Tetragonal Zr6Fe7Ga16 from first principles

The starting structure is that of Zr6Rh7Ga16 (Fm-3m), with Rh replaced by Fe.

Method
VASP relaxed the atoms and the lattice in PBE, with PBE PAW potentials (Fe_pv, Ga_d, Zr_sv), a 520 eV cutoff, Gaussian smearing of 0.1 eV and 4×4×4 k-points along the computed cell's own vectors. The spins are collinear and spin–orbit coupling is left out, so no moment has an orbital part. An atom's moment is the part within a sphere round it, so the atoms' moments needn't add up to the cell's. In a test, such moments on V to Ni lay typically 0.2 to 0.4 μB from measured ordered moments. In a test, a search of spin orders like the one below ended with antiparallel spins for three in four known antiferromagnets, and with parallel ones for seven in eight ferromagnets.

Computing times, on virtual CPUs of a shared server
Method | k-points | Work | Runs | Total CPU time
PBE (VASP) | 4×4×4 | 1 cell of 29 atoms, relaxed | 7 | 16 h
A total includes any relaxation, mostly from another method's geometry, and further runs for band edges, spin states, other properties or references, whose cells and meshes can differ.

The PBE formation energy is against the pure elements, each relaxed by the same method, and has no fitted corrections. In a test on known compounds, such values lay typically 0.05 eV per atom from measured enthalpies, and over 0.18 in one case of ten. It doesn't show whether the crystal is stable against other compounds.

Results
Net spin moment of the 29-atom cell: PBE gives 1.44 μB
Formation energy: PBE gives −0.347 eV/atom
Volume: PBE gives 15.65 Å³ per atom

In PBE the state given has antiparallel spins that don't cancel, and no gap or one of under 0.1 eV. Its spins started with sizes of 3 μB on Fe. The crystal was first relaxed from a start with parallel spins, and two other patterns of signs were then tried at that geometry. The lower lay 45 meV per atom of Fe below the first state, so it was relaxed in its turn and is the one given. The first had parallel spins, with a net moment of 9.57 μB for this cell. An order that wasn't tried may lie lower. The relaxation kept the symmetry of the atoms and their starting spins. Any distortions of under 0.02 Å were then averaged out. The crystal started in the space group Fm-3m and ended in I4/mmm. That change may belong to this one state at 0 K, and need not be seen in a sample.

Structure
The crystal is tetragonal (I4/mmm). Its 29-atom cell in extended XYZ format, in Å:
29
Lattice="0 6.1258 6.0457 6.1258 0 6.0457 6.1258 6.1258 0" pbc="T T T"
Fe 0 0 0
Fe 3.063 3.063 0
Fe 3.063 6.126 3.023
Fe 6.126 3.063 3.023
Fe 3.063 3.063 6.046
Fe 3.063 0 3.023
Fe 0 3.063 3.023
Ga 7.633 7.633 10.62
Ga 7.633 10.744 7.517
Ga 10.744 7.633 7.517
Ga 10.744 10.744 10.62
Ga 4.618 4.618 1.471
Ga 4.618 1.508 4.575
Ga 1.508 4.618 4.575
Ga 1.508 1.508 1.471
Ga 4.202 4.202 7.961
Ga 4.202 8.049 4.131
Ga 8.049 4.202 4.131
Ga 8.049 8.049 7.961
Ga 8.049 8.049 4.131
Ga 8.049 4.202 7.961
Ga 4.202 8.049 7.961
Ga 4.202 4.202 4.131
Zr 6.126 6.126 8.604
Zr 6.126 3.56 6.046
Zr 3.56 6.126 6.046
Zr 6.126 6.126 3.488
Zr 6.126 8.691 6.046
Zr 8.691 6.126 6.046

Spin moments in μB, in the same order of atoms:
PBE: −1.74 −1.79 1.61 1.61 −1.79 1.61 1.61 0.00 0.00 0.00 0.00 0.00 0.00 0.00 0.00 −0.01 −0.01 −0.01 −0.01 −0.01 −0.01 −0.01 −0.01 0.07 0.02 0.02 0.07 0.02 0.02